Relaxed structures: Ca2CuN2

One point defect at a time was put into Ca2CuN2: N-on-Cu antisite; Ca interstitial. The perfect cell has 25 atoms. Its lattice was held, and the atoms relaxed.

A neutral N-on-Cu antisite in Ca2CuN2 (I4/mmm), 25-atom cell, relaxed in r2SCAN:
{"group": "I4/m", "cell": {"a": 7.896, "c": 12.285}, "sites": [["Ca", "4e", 0, 0, 0.3565], ["Ca", "16i", 0.1092, 0.6815, 0.1579], ["Cu", "8h", 0.1071, 0.7006, 0.5], ["N", "2a", 0, 0, 0], ["N", "4e", 0, 0, 0.0957], ["N", "16i", 0.108, 0.7007, 0.3506]]}

A neutral N-on-Cu antisite in Ca2CuN2 (I4/mmm), 25-atom cell, relaxed in PBEsol:
{"group": "I4/m", "cell": {"a": 7.832, "c": 12.204}, "sites": [["Ca", "4e", 0, 0, 0.3556], ["Ca", "16i", 0.1086, 0.6821, 0.1578], ["Cu", "8h", 0.106, 0.7012, 0.5], ["N", "2a", 0, 0, 0], ["N", "4e", 0, 0, 0.0968], ["N", "16i", 0.1077, 0.7007, 0.35]]}

A neutral Ca interstitial in Ca2CuN2 (I4/mmm), 25-atom cell, relaxed in r2SCAN:
26
Lattice="-3.531 -7.0621 0 -7.0621 3.531 0 -5.2966 -1.7655 -6.1427" pbc="T T T"
N -12.387 -5.325 -4.384
N -8.875 -5.314 -4.413
N -12.452 -1.777 -4.368
N -8.839 -1.816 -4.331
N -5.305 -1.79 -4.332
Ca -7.143 -7.107 -4.233
Ca -10.573 -3.523 -4.244
Ca -10.624 -0.031 -4.212
Ca -7.111 -0.078 -4.149
Ca -7.005 -3.388 -3.914
Ca -8.77 1.909 -2.229
Ca -5.345 -5.375 -1.994
Ca -8.858 -5.327 -1.931
Ca -8.908 -1.81 -1.91
Ca -5.276 -1.757 -1.898
N -10.601 -3.556 -1.811
N -7.091 -3.559 -1.759
N -3.542 -0.051 -1.812
N -7.155 -0.012 -1.774
N -3.578 -3.549 -1.73
Cu -4.376 -3.83 0
Cu -7 -3.588 0
Ca -2.29 -2.723 0
Cu -6.918 -0.101 0
Cu -3.517 -0.035 0
Cu -0.076 -0.044 0

A neutral Ca interstitial in Ca2CuN2 (I4/mmm), 25-atom cell, relaxed in PBEsol:
26
Lattice="-3.5025 -7.005 0 -7.005 3.5025 0 -5.2538 -1.7513 -6.1021" pbc="T T T"
N -8.802 -5.27 -4.383
N -12.286 -5.283 -4.347
N -12.35 -1.764 -4.333
N -8.772 -1.8 -4.294
N -5.259 -1.775 -4.296
Ca -7.084 -7.047 -4.211
Ca -10.488 -3.496 -4.217
Ca -10.538 -0.03 -4.184
Ca -7.054 -0.079 -4.119
Ca -6.951 -3.361 -3.892
Ca -8.702 1.893 -2.21
Ca -5.303 -5.333 -1.983
Ca -8.787 -5.284 -1.918
Ca -8.835 -1.794 -1.891
Ca -5.234 -1.745 -1.885
N -10.513 -3.526 -1.806
N -7.032 -3.531 -1.755
N -7.097 -0.013 -1.769
N -3.518 -0.049 -1.809
N -3.548 -3.519 -1.719
Cu -4.347 -3.802 0
Cu -6.946 -3.562 0
Ca -2.265 -2.699 0
Cu -6.847 -0.1 0
Cu -3.49 -0.03 0
Cu -0.081 -0.045 0
